Relaxed structures: Ga3TeSe2

In a sheet of Ga3TeSe2, a fraction x of the Se atoms was replaced by S. Every composition used one cell of 24 atoms with 8 of these sites, and the atoms and the in-plane lattice relaxed.

A sheet of Ga3TeSe2, relaxed in PBE (GPAW):
24
Lattice="10.3532 0.0001 0 -1.4959 7.7236 0 0 0 18.1643" pbc="T T F"
Te 2.215 0.428 6.463
Te 1.468 4.29 6.463
Se 5.232 3.015 6.722
Se 4.484 6.877 6.722
Se 8.815 1.706 6.758
Se 8.068 5.568 6.758
Ga 3.016 2.587 7.81
Ga 2.268 6.449 7.81
Ga 6.635 1.284 7.903
Ga 9.559 3.853 7.861
Ga 5.887 5.146 7.903
Ga 8.811 7.715 7.861
Ga 0.055 0.011 10.335
Ga 2.965 2.577 10.283
Ga -0.693 3.873 10.335
Ga 2.217 6.439 10.283
Ga 6.581 1.274 10.38
Ga 5.833 5.135 10.38
Se 2.269 0.439 11.427
Se 1.521 4.3 11.427
Se 5.109 2.992 11.5
Se 4.361 6.854 11.5
Te 8.882 1.719 11.705
Te 8.134 5.58 11.705

A sheet of Ga6Te2Se3S, relaxed in PBE (GPAW):
24
Lattice="10.2661 -0.0018 0 -1.4847 7.6683 0 0 0 18.1882" pbc="T T F"
Te 2.169 0.433 6.454
Te 1.442 4.244 6.47
Se 5.214 2.984 6.72
Se 4.453 6.842 6.699
Se 8.001 5.528 6.776
S 8.746 1.692 6.924
Ga 3.004 2.56 7.818
Ga 2.242 6.411 7.803
Ga 10.198 0.022 7.887
Ga 6.619 1.272 7.916
Ga 9.464 3.785 7.889
Ga 5.824 5.114 7.905
Ga 2.941 2.555 10.29
Ga 2.236 6.402 10.277
Ga 0.062 0.015 10.36
Ga 6.524 1.227 10.392
Ga -0.706 3.839 10.364
Ga 5.75 5.127 10.38
Se 1.517 4.283 11.438
S 4.321 6.804 11.36
Se 2.276 0.428 11.451
Se 5.067 2.969 11.513
Te 8.037 5.547 11.729
Te 8.799 1.69 11.754

A sheet of Ga3TeSeS, relaxed in PBE (GPAW):
24
Lattice="10.1799 -0.0046 0 -1.4743 7.612 0 0 0 18.1462" pbc="T T F"
Te 2.161 0.444 6.4
Te 1.457 4.205 6.438
Se 7.92 5.471 6.744
Se 4.414 6.791 6.684
S 8.649 1.684 6.883
S 5.171 2.96 6.854
Ga 10.11 0.025 7.845
Ga 3.022 2.538 7.801
Ga 2.208 6.37 7.779
Ga 6.54 1.286 7.91
Ga 9.395 3.751 7.858
Ga 5.761 5.04 7.9
Ga 0.105 0.025 10.318
Ga 2.913 2.501 10.273
Ga -0.702 3.809 10.332
Ga 2.182 6.38 10.251
Ga 6.475 1.219 10.387
Ga 5.684 5.083 10.376
S 2.25 0.424 11.282
Se 1.502 4.25 11.42
S 4.258 6.761 11.354
Se 5.015 2.932 11.53
Te 8.754 1.669 11.74
Te 7.98 5.518 11.705

A sheet of Ga6Te2SeS3, relaxed in PBE (GPAW):
24
Lattice="10.0914 -0.0069 0 -1.4632 7.5574 0 0 0 18.1043" pbc="T T F"
Te 2.147 0.403 6.371
Te 1.403 4.204 6.374
Se 5.135 2.955 6.657
S 4.4 6.731 6.829
S 8.583 1.649 6.865
S 7.838 5.45 6.87
Ga 2.932 2.527 7.746
Ga 9.276 3.759 7.829
Ga 2.241 6.315 7.762
Ga 8.563 7.535 7.836
Ga 6.487 1.232 7.894
Ga 5.742 5.055 7.898
Ga 2.889 2.517 10.219
Ga 2.127 6.294 10.234
Ga 0.074 0.022 10.309
Ga -0.639 3.789 10.3
Ga 6.39 1.264 10.371
Ga 5.669 4.991 10.375
S 1.502 4.2 11.246
S 2.22 0.44 11.251
S 4.944 2.916 11.348
Se 4.208 6.696 11.523
Te 8.67 1.69 11.728
Te 7.954 5.448 11.721

A sheet of Ga3TeS2, relaxed in PBE (GPAW):
24
Lattice="10.0099 -0.0088 0 -1.4529 7.5029 0 0 0 18.0623" pbc="T T F"
Te 2.14 0.414 6.341
Te 1.414 4.165 6.341
S 8.494 1.644 6.835
S 5.089 2.931 6.785
S 7.767 5.396 6.835
S 4.363 6.682 6.785
Ga 2.948 2.516 7.738
Ga 2.222 6.268 7.738
Ga 9.213 3.729 7.807
Ga 8.487 7.481 7.807
Ga 6.406 1.24 7.873
Ga 5.679 4.991 7.873
Ga 2.868 2.501 10.21
Ga 2.141 6.252 10.21
Ga 0.083 0.016 10.281
Ga -0.643 3.768 10.281
Ga 6.322 1.224 10.351
Ga 5.595 4.975 10.351
S 2.22 0.429 11.244
S 1.493 4.181 11.244
S 4.904 2.895 11.351
S 4.178 6.647 11.351
Te 8.593 1.663 11.71
Te 7.867 5.415 11.71
